Relaxed structures: GeSi2N4

Biaxial strain was applied to GeSi2N4 in the (100) plane. Positive strain is tensile. Indices refer to the conventional cell of the ordered crystal (Pm). On the hexagonal axes of the simpler crystal in which Si and Ge aren't told apart, (100) is of the type {10-10}. The atoms and the rest of the lattice relaxed, so that the only stress is the imposed one.

GeSi2N4 (Pm), -1.5% biaxial strain in the (100) plane, relaxed in PBE (Quantum ESPRESSO):
{"group": "Pm", "cell": {"a": 7.702, "b": 2.942, "c": 7.826, "beta": 119.02}, "sites": [["Ge", "1a", 0.771, 0, 0.1689], ["Ge", "1a", 0.8262, 0, 0.5919], ["N", "1a", 0.041, 0, 0.3465], ["N", "1a", 0.3036, 0, 0.973], ["N", "1a", 0.6533, 0, 0.6916], ["N", "1a", 0.656, 0, 0.3265], ["N", "1b", 0.3242, 0.5, 0.297], ["N", "1b", 0.3328, 0.5, 0.6698], ["N", "1b", 0.7041, 0.5, 0.0146], ["N", "1b", 0.9827, 0.5, 0.6821], ["Si", "1a", 0.3995, 0, 0.2287], ["Si", "1b", 0.1804, 0.5, 0.4159], ["Si", "1b", 0.2377, 0.5, 0.8313], ["Si", "1b", 0.5875, 0.5, 0.7621]]}

GeSi2N4 (Pm), -0.75% biaxial strain in the (100) plane, relaxed in PBE (Quantum ESPRESSO):
{"group": "Pm", "cell": {"a": 7.761, "b": 2.965, "c": 7.808, "beta": 119.35}, "sites": [["Ge", "1a", 0.7705, 0, 0.1697], ["Ge", "1a", 0.8268, 0, 0.5954], ["N", "1a", 0.0416, 0, 0.3433], ["N", "1a", 0.3043, 0, 0.972], ["N", "1a", 0.6531, 0, 0.6932], ["N", "1a", 0.6567, 0, 0.3282], ["N", "1b", 0.3255, 0.5, 0.2965], ["N", "1b", 0.3321, 0.5, 0.6683], ["N", "1b", 0.7021, 0.5, 0.0157], ["N", "1b", 0.9826, 0.5, 0.6834], ["Si", "1a", 0.4009, 0, 0.2292], ["Si", "1b", 0.1799, 0.5, 0.4127], ["Si", "1b", 0.2379, 0.5, 0.8306], ["Si", "1b", 0.5861, 0.5, 0.7618]]}

GeSi2N4 (Pm), +0.75% biaxial strain in the (100) plane, relaxed in PBE (Quantum ESPRESSO):
{"group": "Pm", "cell": {"a": 7.772, "b": 3.01, "c": 7.824, "beta": 119.32}, "sites": [["Ge", "1a", 0.4015, 0, 0.23], ["Ge", "1a", 0.7743, 0, 0.1721], ["N", "1a", 0.0436, 0, 0.3478], ["N", "1a", 0.2945, 0, 0.9574], ["N", "1a", 0.6647, 0, 0.6948], ["N", "1a", 0.6732, 0, 0.3421], ["N", "1b", 0.3191, 0.5, 0.3011], ["N", "1b", 0.3349, 0.5, 0.6691], ["N", "1b", 0.7039, 0.5, 0.0176], ["N", "1b", 0.9676, 0.5, 0.6722], ["Si", "1a", 0.8265, 0, 0.5964], ["Si", "1b", 0.1779, 0.5, 0.4165], ["Si", "1b", 0.2275, 0.5, 0.8209], ["Si", "1b", 0.591, 0.5, 0.762]]}

GeSi2N4 (Pm), +1.5% biaxial strain in the (100) plane, relaxed in PBE (Quantum ESPRESSO):
{"group": "Pm", "cell": {"a": 7.754, "b": 3.032, "c": 7.805, "beta": 118.66}, "sites": [["Ge", "1a", 0.4025, 0, 0.23], ["Ge", "1a", 0.777, 0, 0.1716], ["N", "1a", 0.0453, 0, 0.3483], ["N", "1a", 0.291, 0, 0.957], ["N", "1a", 0.6632, 0, 0.6944], ["N", "1a", 0.6739, 0, 0.3415], ["N", "1b", 0.3216, 0.5, 0.3023], ["N", "1b", 0.3343, 0.5, 0.6698], ["N", "1b", 0.7056, 0.5, 0.0177], ["N", "1b", 0.966, 0.5, 0.6712], ["Si", "1a", 0.8256, 0, 0.5952], ["Si", "1b", 0.1789, 0.5, 0.4177], ["Si", "1b", 0.2248, 0.5, 0.8213], ["Si", "1b", 0.5904, 0.5, 0.762]]}

GeSi2N4 (Pm), +1.5% biaxial strain in the (100) plane, other dimensions held, relaxed in PBE (Quantum ESPRESSO):
{"group": "Pm", "cell": {"a": 7.818, "b": 3.032, "c": 7.873, "beta": 119.23}, "sites": [["Ge", "1a", 0.4015, 0, 0.2289], ["Ge", "1a", 0.7756, 0, 0.1732], ["N", "1a", 0.0451, 0, 0.3474], ["N", "1a", 0.2927, 0, 0.9561], ["N", "1a", 0.6648, 0, 0.6962], ["N", "1a", 0.6733, 0, 0.3422], ["N", "1b", 0.3203, 0.5, 0.3009], ["N", "1b", 0.3347, 0.5, 0.669], ["N", "1b", 0.704, 0.5, 0.0187], ["N", "1b", 0.9664, 0.5, 0.6715], ["Si", "1a", 0.8253, 0, 0.5963], ["Si", "1b", 0.1792, 0.5, 0.4164], ["Si", "1b", 0.226, 0.5, 0.8198], ["Si", "1b", 0.5911, 0.5, 0.7634]]}
